Relaxed structures: RbBr

Hydrostatic pressure was applied to RbBr. The atoms and the lattice relaxed at each pressure.

RbBr (Fm-3m), relaxed in PBE+SOC (Quantum ESPRESSO):
{"group": "Fm-3m", "cell": {"a": 7.014}, "sites": [["Br", "4b", 0, 0, 0.5], ["Rb", "4a", 0, 0, 0]]}

RbBr (Fm-3m), relaxed in LAK (VASP):
{"group": "Fm-3m", "cell": {"a": 6.877}, "sites": [["Br", "4b", 0, 0, 0.5], ["Rb", "4a", 0, 0, 0]]}

RbBr (Fm-3m), at 0.5 GPa, relaxed in r2SCAN (VASP):
{"group": "Fm-3m", "cell": {"a": 6.852}, "sites": [["Br", "4b", 0, 0, 0.5], ["Rb", "4a", 0, 0, 0]]}

RbBr (Fm-3m), at 0.5 GPa, relaxed in PBE+SOC (Quantum ESPRESSO):
{"group": "Fm-3m", "cell": {"a": 6.926}, "sites": [["Br", "4b", 0, 0, 0.5], ["Rb", "4a", 0, 0, 0]]}

RbBr (Fm-3m), at 0.5 GPa, relaxed in LAK (VASP):
{"group": "Fm-3m", "cell": {"a": 6.816}, "sites": [["Br", "4b", 0, 0, 0.5], ["Rb", "4a", 0, 0, 0]]}

RbBr (Fm-3m), at 0.5 GPa, relaxed in LDA (SIESTA):
{"group": "Fm-3m", "cell": {"a": 6.617}, "sites": [["Br", "4b", 0, 0, 0.5], ["Rb", "4a", 0, 0, 0]]}

RbBr (Fm-3m), at 1 GPa, relaxed in r2SCAN (VASP):
{"group": "Fm-3m", "cell": {"a": 6.788}, "sites": [["Br", "4b", 0, 0, 0.5], ["Rb", "4a", 0, 0, 0]]}

RbBr (Fm-3m), at 1 GPa, relaxed in PBE+SOC (Quantum ESPRESSO):
{"group": "Fm-3m", "cell": {"a": 6.852}, "sites": [["Br", "4b", 0, 0, 0.5], ["Rb", "4a", 0, 0, 0]]}

RbBr (Fm-3m), at 1 GPa, relaxed in LAK (VASP):
{"group": "Fm-3m", "cell": {"a": 6.763}, "sites": [["Br", "4b", 0, 0, 0.5], ["Rb", "4a", 0, 0, 0]]}

RbBr (Fm-3m), at 1 GPa, relaxed in LDA (SIESTA):
{"group": "Fm-3m", "cell": {"a": 6.571}, "sites": [["Br", "4b", 0, 0, 0.5], ["Rb", "4a", 0, 0, 0]]}

RbBr (Fm-3m), at 2 GPa, relaxed in r2SCAN (VASP):
{"group": "Fm-3m", "cell": {"a": 6.682}, "sites": [["Br", "4b", 0, 0, 0.5], ["Rb", "4a", 0, 0, 0]]}

RbBr (Fm-3m), at 2 GPa, relaxed in PBE+SOC (Quantum ESPRESSO):
{"group": "Fm-3m", "cell": {"a": 6.732}, "sites": [["Br", "4b", 0, 0, 0.5], ["Rb", "4a", 0, 0, 0]]}

RbBr (Fm-3m), at 2 GPa, relaxed in LAK (VASP):
{"group": "Fm-3m", "cell": {"a": 6.672}, "sites": [["Br", "4b", 0, 0, 0.5], ["Rb", "4a", 0, 0, 0]]}

RbBr (Fm-3m), at 2 GPa, relaxed in LDA (SIESTA):
{"group": "Fm-3m", "cell": {"a": 6.488}, "sites": [["Br", "4b", 0, 0, 0.5], ["Rb", "4a", 0, 0, 0]]}
